Computed properties of BaSrCaIn2Sb4 (Cm)

BaSrCaIn2Sb4 was built from Ba2CaIn2Sb4 (C2/m) by making a 1 + 1 superlattice of Ba and Sr (100) planes (on the ordered crystal's own axes).

How was it computed?
We optimised the atoms and lattice with plane-wave r2SCAN in VASP, keeping the symmetry. We then ran the hybrid HSE06 (VASP) on the result. For comparison we relaxed it with PBEsol (VASP).

Computing times, on virtual CPUs of a shared Intel Xeon server
Method | k-points | One run
r2SCAN (VASP) | 6×4×6 | not given
r2SCAN (GPAW) | 6×4×6 | 15 min on 8 CPUs
PBEsol (VASP) | 6×4×6 | not given
rMS-RPBEl (VASP) | 6×4×6 | not given
TPSS (VASP) | 6×4×6 | not given
HSE06 (VASP) | 8×4×8 | not given
One run is the wall time to compute the 9-atom cell from scratch, at fixed geometry with those k-points, plus any analysis of its bands, orbitals and charges, which differs between methods. HSE06 (VASP) takes its exact exchange from every second k-point along each axis.

HSE06 tends to make a metal's bands too wide and its moments too large, so a GGA is often nearer to measurement. The density of states is a broadened average over interpolated bands, and can be 20% or more from the value at the Fermi level itself.

Where are the atoms?
data_BaSrCaIn2Sb4
_symmetry_space_group_name_H-M 'Cm'
_symmetry_Int_Tables_number 8
_cell_length_a 16.966
_cell_length_b 4.719
_cell_length_c 7.969
_cell_angle_alpha 90
_cell_angle_beta 108.81
_cell_angle_gamma 90
loop_
_atom_site_label
_atom_site_fract_x
_atom_site_fract_y
_atom_site_fract_z
Ca1 0.9995 0 0.0035
In1 0.6668 0 0.9907
In2 0.3337 0 0.0015
Sb1 0.7901 0 0.7821
Sb2 0.214 0 0.2112
Sb3 0.5063 0 0.7317
Sb4 0.4876 0 0.2745
Sr1 0.8752 0 0.4385
Ba1 0.1268 0 0.5663

What is known of its stability?
At 0 K, the machine-learned potential MACE-MPA-0 finds a vibration that is very soft or unstable.

What does the calculation predict?
Property | Method and value
Formation energy (eV/atom) | r2SCAN gives −0.859, PBEsol gives −0.702
Volume per atom (Å³) | r2SCAN gives 33.55, PBEsol gives 31.79
Density of states within 0.4 eV of E_F (states/eV per atom) | r2SCAN gives 0.20, HSE06 gives 0.15, PBEsol gives 0.27

It has no band gap in r2SCAN. It has none in HSE06 either.